La2Sc3In2N7 (R3m)

La2Sc3In2N7 was modelled from Y2Sc3In2N7 (R3m; itself made from ScN by substitution) by replacing Y by La.

Our DFT code relaxed the cell in r2SCAN, with our DFT code's soft PAW datasets, plane waves to 500 eV, Gaussian smearing of 0.02 eV. That geometry also served for the hybrid HSE06 (our DFT code). A copy was also relaxed with PBEsol (our DFT code).

Computing times, on virtual CPUs of a shared AMD EPYC server
Method | k-points | One run
r2SCAN (our DFT code) | 9×9×9 | 3.7 min on 1 CPU
PBEsol (our DFT code) | 9×9×9 | 2.5 min on 1 CPU
r2SCAN+D3(BJ)+SOC (our DFT code) | 9×9×9 | 5.3 min on 2 CPUs
mTASK (VASP) | 9×9×9 | not given
HSE06 (our DFT code) | 5×5×5 | 2.2 min on 4 CPUs
RS-DDH+SOC (our DFT code) | 5×5×5 | 4.5 min on 12 CPUs
One run is the wall time to compute the 14-atom cell from scratch, at fixed geometry with those k-points, plus any analysis of its bands, orbitals and charges, which differs between methods. One run of RS-DDH+SOC (our DFT code) leaves out the run for its permittivity.

data_La2Sc3In2N7
_symmetry_space_group_name_H-M 'R3m'
_symmetry_Int_Tables_number 160
_cell_length_a 3.387
_cell_length_b 3.387
_cell_length_c 57.505
_cell_angle_alpha 90
_cell_angle_beta 90
_cell_angle_gamma 120
loop_
_atom_site_label
_atom_site_fract_x
_atom_site_fract_y
_atom_site_fract_z
N1 0 0 0.3554
N2 0 0 0.066
N3 0 0 0.7893
N4 0 0 0.4991
N5 0 0 0.2119
N6 0 0 0.9328
N7 0 0 0.6456
Sc1 0 0 0.9999
Sc2 0 0 0.7106
Sc3 0 0 0.1448
La1 0 0 0.4276
La2 0 0 0.5723
In1 0 0 0.8557
In2 0 0 0.2889

La has 6 N at 2.50 to 2.55 Å; Sc has 6 N at 2.30 to 2.33 Å; In has 6 N at 2.36 to 2.37 Å.

At 0 K, r2SCAN finds no imaginary vibration at the zone centre.

Band gap (eV): r2SCAN gives 0.85, HSE06 gives 1.34, PBEsol gives 0.50
Formation energy (eV/atom): r2SCAN gives −1.228, PBEsol gives −1.118
Volume per atom (Å³): r2SCAN gives 13.60, PBEsol gives 13.34
Bulk modulus (GPa): PBEsol gives 169
Harmonic-mean electron mass (m_e): r2SCAN gives 0.489, PBEsol gives 0.417
Harmonic-mean hole mass (m_e): r2SCAN gives 0.77, PBEsol gives 0.73

In r2SCAN the gap is indirect; the valence edge is mainly N p; the conduction edge is mainly La d and Sc d.